Relaxed structures: Nb2C

A uniaxial stress strained Nb2C along [010]. Positive strain is tensile. The atoms and the rest of the lattice relaxed, so that the only stress is the imposed one.

Nb2C (Pnma), -1.6% uniaxial strain along [010], relaxed in PBEsol (GPAW):
{"group": "Pnma", "cell": {"a": 10.894, "b": 3.019, "c": 4.959}, "sites": [["C", "4c", 0.1249, 0.75, 0.4895], ["Nb", "4c", 0.0458, 0.25, 0.7453], ["Nb", "4c", 0.2034, 0.25, 0.2327]]}

Nb2C (Pnma), -0.8% uniaxial strain along [010], relaxed in PBEsol (GPAW):
{"group": "Pnma", "cell": {"a": 10.873, "b": 3.044, "c": 4.951}, "sites": [["C", "4c", 0.1249, 0.75, 0.4904], ["Nb", "4c", 0.0455, 0.25, 0.7455], ["Nb", "4c", 0.2036, 0.25, 0.2343]]}

Nb2C (Pnma), +0.8% uniaxial strain along [010], relaxed in PBEsol (GPAW):
{"group": "Pnma", "cell": {"a": 10.83, "b": 3.093, "c": 4.932}, "sites": [["C", "4c", 0.1248, 0.75, 0.4924], ["Nb", "4c", 0.0448, 0.25, 0.746], ["Nb", "4c", 0.2042, 0.25, 0.2381]]}

Nb2C (Pnma), +1.6% uniaxial strain along [010], relaxed in PBEsol (GPAW):
{"group": "Pnma", "cell": {"a": 10.806, "b": 3.117, "c": 4.922}, "sites": [["C", "4c", 0.1248, 0.75, 0.4937], ["Nb", "4c", 0.0443, 0.25, 0.7463], ["Nb", "4c", 0.2046, 0.25, 0.2402]]}

Nb2C (Pnma), +1.6% uniaxial strain along [010], other dimensions held, relaxed in PBEsol (GPAW):
{"group": "Pnma", "cell": {"a": 10.852, "b": 3.117, "c": 4.942}, "sites": [["C", "4c", 0.1249, 0.75, 0.4932], ["Nb", "4c", 0.0445, 0.25, 0.7454], ["Nb", "4c", 0.2044, 0.25, 0.2398]]}
